Trigonal ScSbLa2O6 from first principles

ScSbLa2O6 was derived from BiInO3 (R3c) by replacing Bi by Sb, then making a 2 + 2 superlattice of Sb and Sc (0001) planes (on the ordered crystal's own axes), then replacing In by La.

Method
r2SCAN: meta-GGA DFT (VASP), gave the structure
HSE06: hybrid DFT (VASP), at the r2SCAN geometry
PBEsol: plane-wave DFT (VASP), relaxed for itself
MACE-MPA-0: machine-learned potential, relaxed for itself

Computing times, on virtual CPUs of a shared Intel Xeon server
Method | k-points | One run
r2SCAN (VASP) | 4×4×4 | 8.7 min on 4 CPUs
PBEsol (VASP) | 4×4×4 | 11 min on 1 CPU
revTPSS (VASP) | 4×4×4 | 21 min on 2 CPUs
HSE06 (VASP) | 3×3×3 | 20 min on 16 CPUs
MACE-MPA-0 | n/a | 1 s on 1 CPU
One run is the wall time to compute the 20-atom cell from scratch, at fixed geometry with those k-points, plus any analysis of its bands, orbitals and charges, which differs between methods. Semilocal runs correct the energies, forces and stresses of HSE06 (VASP) for a coarse k-mesh, and a single run's time leaves them out.

Spin-orbit coupling is left out of the properties listed below, though the crystal holds Sb. The HSE06 k-mesh is coarse, which can put its gap about 0.05 eV off.

Structure
Trigonal, R3 (No. 146, hexagonal axes), with a = 6.032 Å, c = 27.444 Å
O 9b (0.3990, 0.3280, 0.1357), 9b (0.3076, 0.2379, 0.2977), 9b (0.3248, 0.0649, 0.0449), 9b (0.0833, 0.4083, 0.2203)
La 3a (0, 0, 0.1190), 3a (0, 0, 0.6254), 3a (0, 0, 0.3706), 3a (0, 0, 0.8715)
Sc 3a (0, 0, 0.0020), 3a (0, 0, 0.7544)
Sb 3a (0, 0, 0.5036), 3a (0, 0, 0.2496)

Sc has 6 O at 2.07 to 2.22 Å; Sb has 6 O at 2.06 to 2.46 Å.

Stability
At 0 K, MACE-MPA-0 finds no imaginary vibration in a supercell of 80 atoms.

Properties
Band gap (eV): r2SCAN gives 2.73, HSE06 gives 3.66, PBEsol gives 2.43
Formation energy (eV/atom): r2SCAN gives −3.134, PBEsol gives −2.957, MACE-MPA-0 gives −3.007
Volume per atom (Å³): r2SCAN gives 14.41, PBEsol gives 14.17, MACE-MPA-0 gives 15.23
Bulk modulus (GPa): MACE-MPA-0 gives 86